Relaxed structures: MgSi

Films of MgSi with (010) faces were cut to different thicknesses. Each has the bulk's composition, and bare surfaces. The in-plane lattice was held at the bulk's, and all atoms relaxed.

The (010) surface of MgSi (P-1), 5.8 Å film, relaxed in PBEsol:
12
Lattice="4.3269 -0.0072 0 -0.036 8.8848 0 0 0 18.6126" pbc="T T F"
Mg 2.152 6.837 6.954
Mg 2.256 0.991 7.741
Si 0.002 8.201 7.772
Si 0.015 5.772 8.154
Mg 2.219 4.107 8.452
Si 0.152 2.423 8.705
Si 0.602 0.36 9.908
Mg 2.826 7.554 10.16
Si 0.703 5.895 10.458
Si 0.717 3.467 10.84
Mg 2.825 1.784 10.871
Mg 2.893 4.823 11.658

The (010) surface of MgSi (P-1), 11.5 Å film, relaxed in PBEsol:
24
Lattice="4.3269 -0.0072 0 -0.036 8.8848 0 0 0 24.3817" pbc="T T F"
Mg 2.132 6.758 6.822
Si -0.008 8.157 7.647
Mg 2.247 0.991 7.745
Si -0.017 5.738 8.082
Mg 2.216 4.114 8.626
Si 0.108 2.41 8.747
Si 0.538 0.291 9.804
Mg 2.715 7.438 9.93
Si 0.569 5.851 10.459
Si 0.622 3.49 10.863
Mg 2.745 1.714 11.004
Mg 2.78 4.991 12.066
Mg 0.478 8.064 12.316
Mg 0.55 2.456 13.377
Si 2.673 0.68 13.519
Si 2.69 7.204 13.923
Mg 0.544 5.617 14.452
Si 2.757 3.879 14.578
Si 3.187 1.76 15.635
Mg 1.079 0.056 15.756
Si 3.276 7.317 16.299
Mg 1.048 3.179 16.637
Si 3.267 4.898 16.735
Mg 1.127 6.297 17.559

The (010) surface of MgSi (P-1), 17.3 Å film, relaxed in PBEsol:
36
Lattice="4.3269 -0.0072 0 -0.036 8.8848 0 0 0 30.1508" pbc="T T F"
Mg 2.209 6.785 6.828
Si 0.063 8.177 7.64
Mg 2.316 1.003 7.75
Si 0.069 5.747 8.062
Mg 2.291 4.134 8.621
Si 0.177 2.428 8.749
Si 0.604 0.301 9.794
Mg 2.786 7.446 9.922
Si 0.646 5.849 10.431
Si 0.688 3.499 10.867
Mg 2.804 1.719 10.975
Mg 2.855 4.972 12.075
Mg 0.547 8.004 12.278
Si 2.715 0.622 13.446
Mg 0.581 2.468 13.392
Si 2.75 7.15 13.863
Si 2.748 3.853 14.588
Mg 0.613 5.609 14.643
Mg 0.859 8.841 15.508
Si 3.088 1.704 15.563
Si 3.049 7.293 16.288
Si 3.12 4.936 16.705
Mg 0.927 3.097 16.759
Mg 0.925 6.446 17.873
Mg 2.98 0.585 18.076
Mg 3.031 3.838 19.176
Si 0.82 2.066 19.284
Si 0.826 8.601 19.72
Mg 3.013 6.996 20.229
Si 0.905 5.264 20.357
Si 1.331 3.137 21.401
Mg 3.544 1.424 21.53
Si 1.404 8.703 22.089
Mg 3.52 4.555 22.401
Si 1.409 6.273 22.51
Mg 3.591 7.658 23.322
